Computed properties of CoPt2Al4 (R-3m)

The starting structure is a calculated one from the Alexandria database (agm006003577).

We optimised the atoms and lattice with plane-wave r2SCAN in our DFT code, keeping the symmetry. For comparison we relaxed it with PBEsol (our DFT code) and the machine-learned potential PET-OMat-S.

Computing times, on virtual CPUs of a shared AMD EPYC server
Method | k-points | One run
r2SCAN (our DFT code) | 11×11×11 | 80 s on 1 CPU
r2SCAN (VASP) | 11×11×11 | not given
PBEsol (our DFT code) | 11×11×11 | 57 s on 1 CPU
r2SCAN+rVV10 (our DFT code) | 11×11×11 | 82 s on 2 CPUs
HSE06 (our DFT code) | 10×10×10 | 1.7 min on 12 CPUs
PET-OMat-S | n/a | under 1 s on 1 CPU
PBEsol+DMFT (w2dynamics) | 10×10×10 | not given
One run is the wall time to compute the 7-atom cell from scratch, at fixed geometry with those k-points, plus any analysis of its bands, orbitals and charges, which differs between methods. DMFT's k-points and times are for primitive cells, which can have fewer atoms, and one run covers its bands and all the iterations of its loop.

The properties listed below are for a state with no moment on Co. The density of states is a broadened average over interpolated bands, and can be 20% or more from the value at the Fermi level itself.

The crystal is trigonal (R-3m). Its primitive cell in extended XYZ format, in Å:
7
Lattice="4.1694 0 0 -2.0847 -3.6108 0 0 2.4072 -6.7703" pbc="T T T"
Al 2.085 -1.204 -4.184
Al 0 0 -2.586
Al 2.085 1.204 -5.871
Al 0 -2.407 -0.899
Co 0 0 0
Pt 2.085 -1.204 -1.649
Pt 0 0 -5.122

Property | r2SCAN | PBEsol | PET-OMat-S
Formation energy (eV/atom) | −0.931 | −0.888 | −0.889
Volume per atom (Å³) | 14.56 | 14.51 | 14.88
Bulk modulus (GPa) | n/a | 171 | 151
Density of states at E_F (states/eV per atom) | 0.15 | 0.18 | n/a
Shear modulus (GPa) | n/a | 85 | 77
Debye temperature from elasticity (K) | n/a | 416 | 398
Highest phonon at Γ (cm⁻¹) | n/a | 347 | 334

It has no band gap in r2SCAN. It has none in HSE06 either. The force field EAM has no result, as it relaxes the crystal to another structure. Dynamical mean-field theory (PBEsol+DMFT in w2dynamics; U = 7.3 eV and J = 0.88 eV on Co d) describes the paramagnet at 600 K. Such results depend on U and J. The paramagnet is a Fermi liquid. It has a mass enhancement of 1.1 and no large unscreened d moment.

At 0 K, PBEsol finds no imaginary vibration at the zone centre.